Relaxed structures: ZrTiSi4

One point defect at a time was put into ZrTiSi4: Si vacancy (next to 9 Si, 3 Ti and 2 Zr); Zr vacancy. The perfect cell has 36 atoms. Its lattice was held, and the atoms relaxed.

ZrTiSi4 (F222), relaxed in PBE (VASP):
{"group": "F222", "cell": {"a": 4.971, "b": 8.513, "c": 8.791}, "sites": [["Si", "8f", 0, 0.1601, 0], ["Si", "8i", 0.25, 0.0938, 0.25], ["Ti", "4d", 0.25, 0.25, 0.75], ["Zr", "4b", 0, 0, 0.5]]}

A neutral Si vacancy (next to 9 Si, 3 Ti and 2 Zr) in ZrTiSi4 (F222), 36-atom cell, relaxed in PBE (VASP):
35
Lattice="0 8.5127 0 7.4563 0 4.3954 7.4563 0 -4.3954" pbc="T T T"
Si 7.469 7.197 -4.369
Zr 7.492 4.236 -4.34
Si 3.701 0.785 -2.157
Ti 6.132 2.146 -2.202
Si 8.699 2.53 -2.198
Si 6.223 5.072 -2.192
Ti 8.699 6.368 -2.198
Si 6.234 7.737 -2.208
Si 11.164 7.737 -2.188
Zr 7.521 0.103 -0.094
Zr 9.906 4.236 -0.055
Zr 12.427 0.024 0
Si 4.971 1.376 0
Si 12.427 2.945 0
Si 2.507 2.955 -0.009
Si 7.435 2.955 0.009
Zr 4.971 4.27 0
Si 2.477 5.635 0.003
Si 7.464 5.635 -0.003
Si 12.427 5.626 0
Si 4.971 7.191 0
Si 9.929 7.197 -0.027
Zr 2.421 0.103 0.094
Si 10.008 1.388 0.072
Si 6.241 0.785 2.157
Ti 3.81 2.146 2.202
Ti 8.699 2.163 2.198
Si 6.233 3.506 2.224
Si 11.165 3.506 2.171
Si 3.719 5.072 2.192
Si 8.699 5.08 2.198
Ti 6.211 6.416 2.201
Ti 11.187 6.416 2.194
Si 8.699 7.739 2.198
Si 7.39 1.388 4.324

A neutral Zr vacancy in ZrTiSi4 (F222), 36-atom cell, relaxed in PBE (VASP):
{"group": "C222", "cell": {"a": 8.791, "b": 14.913, "c": 8.513}, "sites": [["Si", "4i", 0, 0, 0.1568], ["Si", "4j", 0, 0.5, 0.3414], ["Si", "4k", 0.25, 0.25, 0.592], ["Si", "4k", 0.25, 0.25, 0.9058], ["Si", "8l", 0.0006, 0.1638, 0.6577], ["Si", "8l", 0.002, 0.3324, 0.1625], ["Si", "8l", 0.2356, 0.0741, 0.4231], ["Si", "8l", 0.2498, 0.4168, 0.1012], ["Ti", "4k", 0.25, 0.25, 0.256], ["Ti", "8l", 0.2479, 0.4166, 0.754], ["Zr", "2b", 0, 0.5, 0], ["Zr", "4g", 0, 0.1665, 0], ["Zr", "4h", 0, 0.3342, 0.5]]}
